Relaxed structures: Mg3PtAl3Ge2

In Mg3PtAl3Ge2, one Ge atom in 6 was replaced by Si, Sb or Pb. All runs used one cell of 27 atoms, in which the atoms and the lattice relaxed.

Mg3PtAl3Ge2 (started in P-62m), relaxed in PBEsol:
{"group": "P31m", "cell": {"a": 6.761, "c": 3.971}, "sites": [["Al", "3c", 0, 0.7562, 0.5], ["Ge", "2b", "1/3", "2/3", 0.5], ["Mg", "3c", 0, 0.4016, 0], ["Pt", "1a", 0, 0, 0.0001]]}

Mg3PtAl3Ge2 (started in P-62m), relaxed in HSE06:
{"group": "P31m", "cell": {"a": 6.781, "c": 3.973}, "sites": [["Al", "3c", 0, 0.7561, 0.5001], ["Ge", "2b", "1/3", "2/3", 0.4999], ["Mg", "3c", 0, 0.4, 0.9999], ["Pt", "1a", 0, 0, 0.0002]]}

Si substituting for Ge in Mg3PtAl3Ge2 (P-62m), 1 in 6, relaxed in r2SCAN:
{"group": "R3", "cell": {"a": 11.66, "c": 12.0}, "sites": [["Al", "9b", 0.08, 0.2496, 0.1667], ["Al", "9b", 0.0807, 0.2523, 0.5002], ["Al", "9b", 0.081, 0.4955, 0.4998], ["Ge", "3a", 0, 0, 0.5003], ["Ge", "3a", 0, 0, 0.8328], ["Ge", "9b", 0.0001, 0.6668, 0.1667], ["Mg", "9b", 0.1979, 0.1334, 0.0003], ["Mg", "9b", 0.1983, 0.1337, 0.3331], ["Mg", "9b", 0.1987, 0.732, 0.3332], ["Pt", "9b", 0.0001, 0.3337, 0.6667], ["Si", "3a", 0, 0, 0.1668]]}

Si substituting for Ge in Mg3PtAl3Ge2 (P-62m), 1 in 6, relaxed in PBEsol:
{"group": "R3", "cell": {"a": 11.689, "c": 11.911}, "sites": [["Al", "9b", 0.0802, 0.2494, 0.5], ["Al", "9b", 0.0808, 0.2521, 0.8336], ["Al", "9b", 0.0812, 0.4959, 0.8331], ["Ge", "3a", 0, 0, 0.1659], ["Ge", "3a", 0, 0, 0.8338], ["Ge", "9b", 0, 0.6666, 0.1666], ["Mg", "9b", 0.1979, 0.1331, 0.3337], ["Mg", "9b", 0.1983, 0.1333, 0.6664], ["Mg", "9b", 0.1989, 0.7325, 0.6665], ["Pt", "9b", 0.0001, 0.3338, 0.0001], ["Si", "3a", 0, 0, 0.5002]]}

Si substituting for Ge in Mg3PtAl3Ge2 (P-62m), 1 in 6, relaxed in HSE06:
{"group": "R3", "cell": {"a": 11.72, "c": 11.918}, "sites": [["Al", "9b", 0.0802, 0.2493, 0.1667], ["Al", "9b", 0.0809, 0.2521, 0.5003], ["Al", "9b", 0.0812, 0.496, 0.4997], ["Ge", "3a", 0, 0, 0.5005], ["Ge", "3a", 0, 0, 0.8326], ["Ge", "9b", 0.0001, 0.6669, 0.1666], ["Mg", "9b", 0.1983, 0.1326, 0.0003], ["Mg", "9b", 0.1988, 0.1328, 0.3331], ["Mg", "9b", 0.1994, 0.7334, 0.3332], ["Pt", "9b", 0.0001, 0.3338, 0.6667], ["Si", "3a", 0, 0, 0.1668]]}

Sb substituting for Ge in Mg3PtAl3Ge2 (P-62m), 1 in 6, relaxed in r2SCAN:
{"group": "R3", "cell": {"a": 11.78, "c": 12.052}, "sites": [["Al", "9b", 0.0696, 0.4877, 0.8343], ["Al", "9b", 0.0799, 0.2514, 0.8345], ["Al", "9b", 0.0818, 0.4989, 0.1649], ["Ge", "3a", 0, 0, 0.4975], ["Ge", "3a", 0, 0, 0.8364], ["Ge", "9b", 0.0015, 0.667, 0.8331], ["Mg", "9b", 0.193, 0.7363, 0.6622], ["Mg", "9b", 0.1944, 0.7354, 0.0033], ["Mg", "9b", 0.1954, 0.1308, 0.6676], ["Pt", "9b", 0.0018, 0.3351, 0.3336], ["Sb", "3a", 0, 0, 0.1655]]}

Sb substituting for Ge in Mg3PtAl3Ge2 (P-62m), 1 in 6, relaxed in PBEsol:
{"group": "R3", "cell": {"a": 11.787, "c": 11.998}, "sites": [["Al", "9b", 0.0699, 0.4882, 0.1675], ["Al", "9b", 0.08, 0.2513, 0.168], ["Al", "9b", 0.0818, 0.499, 0.4982], ["Ge", "3a", 0, 0, 0.1702], ["Ge", "3a", 0, 0, 0.8306], ["Ge", "9b", 0.0017, 0.6672, 0.1665], ["Mg", "9b", 0.1931, 0.736, 0.9958], ["Mg", "9b", 0.1946, 0.7352, 0.3363], ["Mg", "9b", 0.1953, 0.131, 0.0009], ["Pt", "9b", 0.002, 0.3352, 0.667], ["Sb", "3a", 0, 0, 0.4986]]}

Sb substituting for Ge in Mg3PtAl3Ge2 (P-62m), 1 in 6, relaxed in HSE06:
{"group": "R3", "cell": {"a": 11.803, "c": 12.029}, "sites": [["Al", "9b", 0.07, 0.4881, 0.8343], ["Al", "9b", 0.0801, 0.2514, 0.8346], ["Al", "9b", 0.0818, 0.499, 0.1649], ["Ge", "3a", 0, 0, 0.4973], ["Ge", "3a", 0, 0, 0.8367], ["Ge", "9b", 0.0016, 0.6671, 0.8332], ["Mg", "9b", 0.1935, 0.7368, 0.6625], ["Mg", "9b", 0.1948, 0.7359, 0.003], ["Mg", "9b", 0.1956, 0.1304, 0.6675], ["Pt", "9b", 0.0018, 0.335, 0.3336], ["Sb", "3a", 0, 0, 0.1655]]}

Pb substituting for Ge in Mg3PtAl3Ge2 (P-62m), 1 in 6, relaxed in r2SCAN:
{"group": "R3", "cell": {"a": 11.838, "c": 12.016}, "sites": [["Al", "9b", 0.0695, 0.4881, 0.8341], ["Al", "9b", 0.0798, 0.2515, 0.8348], ["Al", "9b", 0.0812, 0.4969, 0.1651], ["Ge", "3a", 0, 0, 0.4967], ["Ge", "3a", 0, 0, 0.8375], ["Ge", "9b", 0.0004, 0.667, 0.4997], ["Mg", "9b", 0.1933, 0.7375, 0.6631], ["Mg", "9b", 0.1954, 0.7369, 0.0026], ["Mg", "9b", 0.1962, 0.1306, 0.6673], ["Pb", "3a", 0, 0, 0.1649], ["Pt", "9b", 0.0001, 0.3309, 0.6669]]}

Pb substituting for Ge in Mg3PtAl3Ge2 (P-62m), 1 in 6, relaxed in PBEsol:
{"group": "R3", "cell": {"a": 11.857, "c": 11.94}, "sites": [["Al", "9b", 0.0696, 0.4885, 0.834], ["Al", "9b", 0.0801, 0.2514, 0.8351], ["Al", "9b", 0.0814, 0.4974, 0.1648], ["Ge", "3a", 0, 0, 0.496], ["Ge", "3a", 0, 0, 0.8388], ["Ge", "9b", 0, 0.6664, 0.1664], ["Mg", "9b", 0.1929, 0.7377, 0.6633], ["Mg", "9b", 0.1954, 0.7369, 0.0022], ["Mg", "9b", 0.1959, 0.1305, 0.6674], ["Pb", "3a", 0, 0, 0.1644], ["Pt", "9b", 0.0001, 0.3307, 0.667]]}

Pb substituting for Ge in Mg3PtAl3Ge2 (P-62m), 1 in 6, relaxed in HSE06:
{"group": "R3", "cell": {"a": 11.887, "c": 11.952}, "sites": [["Al", "9b", 0.0701, 0.4887, 0.1674], ["Al", "9b", 0.08, 0.2513, 0.1684], ["Al", "9b", 0.0814, 0.4972, 0.4982], ["Ge", "3a", 0, 0, 0.1719], ["Ge", "3a", 0, 0, 0.8294], ["Ge", "9b", 0.0001, 0.6663, 0.4997], ["Mg", "9b", 0.1933, 0.7387, 0.9968], ["Mg", "9b", 0.1956, 0.7379, 0.3355], ["Mg", "9b", 0.1967, 0.1301, 0.0007], ["Pb", "3a", 0, 0, 0.4979], ["Pt", "9b", 0, 0.3309, 0.0003]]}
